Relaxed structures: MgTl2CoF6

In MgTl2CoF6, one Co atom in 4 was replaced by Fe, Cu or Ga. All runs used one cell of 40 atoms, in which the atoms and the lattice relaxed.

MgTl2CoF6 (Fm-3m), spin-polarized, relaxed in r2SCAN:
{"group": "Fm-3m", "cell": {"a": 8.198}, "sites": [["Co", "4b", 0, 0, 0.5], ["F", "24e", 0, 0, 0.2474], ["Mg", "4a", 0, 0, 0], ["Tl", "8c", 0.25, 0.25, 0.25]]}

Fe substituting for Co in MgTl2CoF6 (Fm-3m), 1 in 4, spin-polarized, relaxed in r2SCAN:
{"group": "Pm-3m", "cell": {"a": 8.212}, "sites": [["Co", "3c", 0, 0.5, 0.5], ["F", "6e", 0, 0, 0.2514], ["F", "6f", 0.2565, 0.5, 0.5], ["F", "12h", 0, 0.2477, 0.5], ["Fe", "1a", 0, 0, 0], ["Mg", "1b", 0.5, 0.5, 0.5], ["Mg", "3d", 0, 0, 0.5], ["Tl", "8g", 0.254, 0.254, 0.254]]}

Fe substituting for Co in MgTl2CoF6 (Fm-3m), 1 in 4, spin-polarized, relaxed in PBEsol:
{"group": "Pm-3m", "cell": {"a": 8.19}, "sites": [["Co", "3c", 0, 0.5, 0.5], ["F", "6e", 0, 0, 0.2489], ["F", "6f", 0.2534, 0.5, 0.5], ["F", "12h", 0, 0.2466, 0.5], ["Fe", "1a", 0, 0, 0], ["Mg", "1b", 0.5, 0.5, 0.5], ["Mg", "3d", 0, 0, 0.5], ["Tl", "8g", 0.253, 0.253, 0.253]]}

Cu substituting for Co in MgTl2CoF6 (Fm-3m), 1 in 4, spin-polarized, relaxed in PBEsol (doubtful: the cells may be in different spin or electronic states, so their differences needn't come from the stated change):
{"group": "Pm-3m", "cell": {"a": 8.185}, "sites": [["Co", "3c", 0, 0.5, 0.5], ["Cu", "1a", 0, 0, 0], ["F", "6e", 0, 0, 0.2587], ["F", "6f", 0.2505, 0.5, 0.5], ["F", "12h", 0, 0.2511, 0.5], ["Mg", "1b", 0.5, 0.5, 0.5], ["Mg", "3d", 0, 0, 0.5], ["Tl", "8g", 0.2472, 0.2472, 0.2472]]}

Ga substituting for Co in MgTl2CoF6 (Fm-3m), 1 in 4, spin-polarized, relaxed in r2SCAN (doubtful: two programs disagree under PBEsol):
{"group": "Pm-3m", "cell": {"a": 8.222}, "sites": [["Co", "3c", 0, 0.5, 0.5], ["F", "6e", 0, 0, 0.2338], ["F", "6f", 0.2555, 0.5, 0.5], ["F", "12h", 0, 0.2403, 0.5], ["Ga", "1a", 0, 0, 0], ["Mg", "1b", 0.5, 0.5, 0.5], ["Mg", "3d", 0, 0, 0.5], ["Tl", "8g", 0.2556, 0.2556, 0.2556]]}

Ga substituting for Co in MgTl2CoF6 (Fm-3m), 1 in 4, spin-polarized, relaxed in PBEsol (doubtful: two programs disagree under PBEsol):
{"group": "Pm-3m", "cell": {"a": 8.2}, "sites": [["Co", "3c", 0, 0.5, 0.5], ["F", "6e", 0, 0, 0.235], ["F", "6f", 0.2553, 0.5, 0.5], ["F", "12h", 0, 0.2422, 0.5], ["Ga", "1a", 0, 0, 0], ["Mg", "1b", 0.5, 0.5, 0.5], ["Mg", "3d", 0, 0, 0.5], ["Tl", "8g", 0.2565, 0.2565, 0.2565]]}
